Tetragonal Li2La2V3O10 from first principles

The starting structure is that of La2Ag2Ti3O10 (I4/mmm), with Ti replaced by V, and Ag replaced by Li.

VASP relaxed the atoms and the lattice in PBE+U, with PBE PAW potentials (Li_sv, O, V_pv, La), a 520 eV cutoff, Gaussian smearing of 0.05 eV, U = 3.25 eV on V d and 6×6×6 k-points along the computed cell's own vectors. r2SCAN was run once at that geometry, with no U, from the same starting spins. The spins are collinear and spin–orbit coupling is left out, so no moment has an orbital part. An atom's moment is the part within a sphere round it, so the atoms' moments needn't add up to the cell's. In a test, such moments on V to Ni lay typically 0.2 to 0.4 μB from measured ordered moments. In a test, a search of spin orders like the one below ended with antiparallel spins for three in four known antiferromagnets, and with parallel ones for seven in eight ferromagnets.

Computing times, on virtual CPUs of a shared Intel Xeon server
Method | k-points | Work | Runs | Total CPU time
PBE+U (VASP) | 6×6×6 | 1 cell of 17 atoms, relaxed | 5 | 1.8 h
r2SCAN (VASP) | 6×6×6 | 1 cell of 17 atoms, fixed geometry | 1 | 55 min
A total includes any relaxation, mostly from another method's geometry, and further runs for band edges, spin states, other properties or references, whose cells and meshes can differ.

A machine-learned potential finds that the relaxed structure, once disturbed, distorts and gains about 61 meV per atom or more. The PBE+U formation energy is against the pure elements, each relaxed by the same method but with no U on V. It includes the fitted corrections of Wang et al. (2021) that the Materials Project uses: −0.687 eV for each O and −1.700 eV for each V. In a test on known compounds, such values lay typically 0.05 eV per atom from measured enthalpies, and over 0.18 in one case of ten. It doesn't show whether the crystal is stable against other compounds.

The crystal is tetragonal (I4/mmm). Its 17-atom cell in JSON:
{"lattice_angstrom": [[0.0, -3.9173, 0.0], [-3.9173, 0.0, 0.0], [1.9586, -1.9586, -13.1065]], "species": ["Li", "Li", "O", "O", "O", "O", "O", "O", "O", "O", "O", "O", "V", "V", "V", "La", "La"], "fractional": [[0.2913, 0.7087, 0.4173], [0.7087, 0.2913, 0.5827], [0.7798, 0.2202, 0.4405], [0.2202, 0.7798, 0.5595], [0.3594, 0.1406, 0.2812], [0.8594, 0.6406, 0.2812], [0.6406, 0.8594, 0.7188], [0.1406, 0.3594, 0.7188], [0.9287, 0.0713, 0.1426], [0.0, 0.5, 0.0], [0.5, 0.0, 0.0], [0.0713, 0.9287, 0.8574], [0.8446, 0.1554, 0.3108], [0.1554, 0.8446, 0.6892], [0.0, 0.0, 0.0], [0.4221, 0.5779, 0.1558], [0.5779, 0.4221, 0.8442]]}

Spin moments in μB, in the same order of atoms:
PBE+U: 0.00 0.00 −0.08 −0.08 0.01 0.01 0.01 0.01 −0.04 0.02 0.02 −0.04 1.01 1.01 0.97 0.01 0.01
r2SCAN: 0.00 0.00 −0.10 −0.10 0.02 0.02 0.02 0.02 −0.03 0.02 0.02 −0.03 0.97 0.97 1.00 0.02 0.02

Property | Method and value
Net spin moment of the 17-atom cell | PBE+U gives 3.00 μB, r2SCAN gives 3.00 μB
Formation energy | PBE+U gives −2.884 eV/atom
Volume | PBE+U gives 11.83 Å³ per atom

In PBE+U the state given has parallel spins, and a gap at the computed k-points. Its spins started with sizes of 3 μB on V. The crystal was first relaxed from a start with parallel spins, and two other patterns of signs were then tried at that geometry. The first state is the one given. The nearest other had antiparallel spins that don't cancel, with a net moment of 1.01 μB for this cell, and lay within 1 meV per atom of V of it, above or below. So small a difference leaves the true order open. The relaxation kept the symmetry of the atoms and their starting spins. Any distortions of under 0.02 Å were then averaged out.